Relaxed structures: Sc3BiO6

The Sc and Bi atoms of Sc3BiO6 were arranged in different patterns on the sites that they share. All patterns used one cell of 20 atoms with 8 of these sites, and the atoms and the lattice relaxed.

Sc3BiO6 (R3), R3 order with 50% unlike pairs, relaxed in PBEsol (VASP):
{"group": "R3", "cell": {"a": 5.499, "c": 14.352}, "sites": [["Bi", "3a", 0, 0, 0.9977], ["O", "9b", 0.0304, 0.6762, 0.786], ["O", "9b", 0.0842, 0.3623, 0.2828], ["Sc", "3a", 0, 0, 0.217], ["Sc", "3a", 0, 0, 0.5107], ["Sc", "3a", 0, 0, 0.7222]]}
